Crystal record: Sc2ZrGa (Pmmm)

This crystal was built from Sc2ZrIn (Pmmm) by replacing In by Ga.

Method
Our DFT code relaxed the cell in PBEsol, with our DFT code's soft PAW datasets, plane waves to 420 eV, Gaussian smearing of 0.1 eV. A copy was also relaxed with the machine-learned potential PET-OMat-S.

Computing times, on virtual CPUs of a shared AMD EPYC server
Method | k-points | One run
PBEsol (our DFT code) | 12×9×6 | 22 s on 1 CPU
r2SCAN (our DFT code) | 12×9×6 | 26 s on 1 CPU
HSE06 (our DFT code) | 10×7×5 | 43 s on 2 CPUs
PET-OMat-S | n/a | under 1 s on 1 CPU
One run is the wall time to compute the 4-atom cell from scratch, at fixed geometry with those k-points, plus any analysis of its bands, orbitals and charges, which differs between methods.

A machine-learned potential finds that this structure, once disturbed, distorts and gains at least 15 meV per atom. The plasma energy is the unscreened one, from the bands' slopes on the Fermi surface, which was sampled on a fine grid of its own, and not on the k-mesh. It is not the plasmon's energy, which is shifted by transitions between bands. Among metals that have been measured, Drude fits to optical data mostly come within 10% of such values for simple and noble metals. They are up to about 40% lower for transition metals and their compounds, and lower still for strongly correlated ones. The mean over directions is a root mean square. The product ρλ of resistivity and mean free path follows from the Fermi surface alone, which was sampled on a fine grid of its own, and not on the k-mesh. It assumes one mean free path λ for all electrons, and gives neither ρ nor λ by itself. The smaller it is, the less resistivity a thin film's or wire's surfaces add. As a guide to real films it is rough: among metals that have been measured, fits to resistivity against thickness match it for some, and are larger for most, at times tenfold. The mean over directions is a harmonic one.

Structure
Orthorhombic, Pmmm (No. 47), with a = 3.139 Å, b = 4.014 Å, c = 6.412 Å
Sc 2q (0, 0, 0.267)
Zr 1f (1/2, 1/2, 0)
Ga 1h (1/2, 1/2, 1/2)

Properties
Method | Formation energy (eV/atom) | Volume per atom (Å³) | Drude plasma energy (mean over directions), in eV | Resistivity times mean free path, ρλ (mean over directions), in 10⁻¹⁶ Ω m²
PBEsol | −0.268 | 20.20 | 3.40 | 13.3
PET-OMat-S | −0.242 | 21.17 | n/a | n/a

It has no band gap in PBEsol, and the states at the Fermi level are mainly Sc d and Zr d. It has none in HSE06 either. MS-B86bl in the program VASP has no result, as it relaxes the crystal to another structure.

Stability
At 0 K, PBEsol finds no imaginary vibration at the zone centre, though PET-OMat-S finds it unstable, with imaginary vibration in a supercell of 64 atoms (down to 80i cm⁻¹).